Relaxed structures: LaY2LuO6

Films of LaY2LuO6 with (11-20) faces were cut to different thicknesses. Each has the bulk's composition, and bare surfaces. The in-plane lattice was held at the bulk's, and all atoms relaxed.

The (11-20) surface of LaY2LuO6 (P3m1), 3.7 Å film, relaxed in PBEsol:
20
Lattice="11.6419 0 0 0 6.3939 0 0 0 14.8458" pbc="T T F"
O 3.554 5.259 6.346
O 9.663 5.43 6.333
O 2.07 1.041 6.428
O 8.057 1.164 6.522
La 7.351 5.308 6.485
Y 4.254 1.05 6.815
Y 10.252 1.194 6.774
Lu 1.457 5.297 6.775
O 0.032 3.243 6.852
O 5.697 2.983 6.982
O 5.697 6.18 7.864
O 0.032 0.046 7.994
Y 4.254 4.247 8.031
Lu 1.457 2.1 8.071
Y 10.252 4.391 8.072
O 8.057 4.361 8.323
La 7.351 2.111 8.361
O 2.07 4.238 8.418
O 3.554 2.062 8.499
O 9.663 2.233 8.512

The (11-20) surface of LaY2LuO6 (P3m1), 5.5 Å film, relaxed in PBEsol:
30
Lattice="11.6419 0 0 0 6.3939 0 0 0 16.6916" pbc="T T F"
O 1.289 0.927 6.116
Y 10.506 1.129 6.431
O 8.248 1.224 6.383
Y 3.571 1.33 6.374
O 3.701 5.637 6.442
La 7.653 5.495 6.472
O 9.874 5.489 6.454
Lu 1.513 5.222 6.73
O 0.247 3.475 6.77
O 5.18 2.827 6.914
O 3.026 1.316 8.346
O 10.385 1.941 8.346
La 6.94 2.091 8.346
Lu 1.107 2.228 8.346
O 2.386 4.062 8.346
O 8.175 4.182 8.346
Y 10.412 4.306 8.346
Y 4.487 4.509 8.346
O 0.35 6.028 8.346
O 6.335 6.129 8.346
O 5.18 2.827 9.778
O 0.247 3.475 9.922
Lu 1.513 5.222 9.961
La 7.653 5.495 10.22
O 9.874 5.489 10.237
O 3.701 5.637 10.25
Y 10.506 1.129 10.261
O 8.248 1.224 10.308
Y 3.571 1.33 10.317
O 1.289 0.927 10.576

The (11-20) surface of LaY2LuO6 (P3m1), 7.4 Å film, relaxed in PBEsol:
40
Lattice="11.6419 0 0 0 6.3939 0 0 0 18.5374" pbc="T T F"
O 8.207 1.145 6.288
O 3.471 5.329 6.319
La 7.556 5.393 6.268
O 9.855 5.427 6.382
O 1.923 1.03 6.622
Y 4.155 1.089 6.724
O 5.541 2.925 6.722
Lu 1.383 5.334 6.74
Y 10.386 1.176 6.755
O 0.003 3.144 6.938
O 5.803 6.311 7.77
Y 4.298 4.312 8.002
La 7.203 2.053 8.16
O 7.908 4.313 8.157
Y 10.218 4.261 8.239
O 0.03 6.374 8.348
O 9.58 2.107 8.448
Lu 1.472 2.189 8.363
O 2.045 4.278 8.357
O 3.739 2.141 8.53
O 3.739 5.338 10.007
O 9.58 5.304 10.09
O 2.045 1.081 10.18
O 0.03 3.177 10.19
Lu 1.472 5.386 10.174
Y 10.218 1.064 10.298
O 7.908 1.116 10.38
La 7.203 5.25 10.378
Y 4.298 1.115 10.536
O 5.803 3.114 10.767
O 0.003 6.341 11.6
Lu 1.383 2.138 11.797
Y 4.155 4.286 11.814
Y 10.386 4.373 11.782
O 5.541 6.121 11.815
O 1.923 4.227 11.916
O 3.471 2.132 12.219
O 9.855 2.23 12.156
O 8.207 4.342 12.249
La 7.556 2.196 12.27
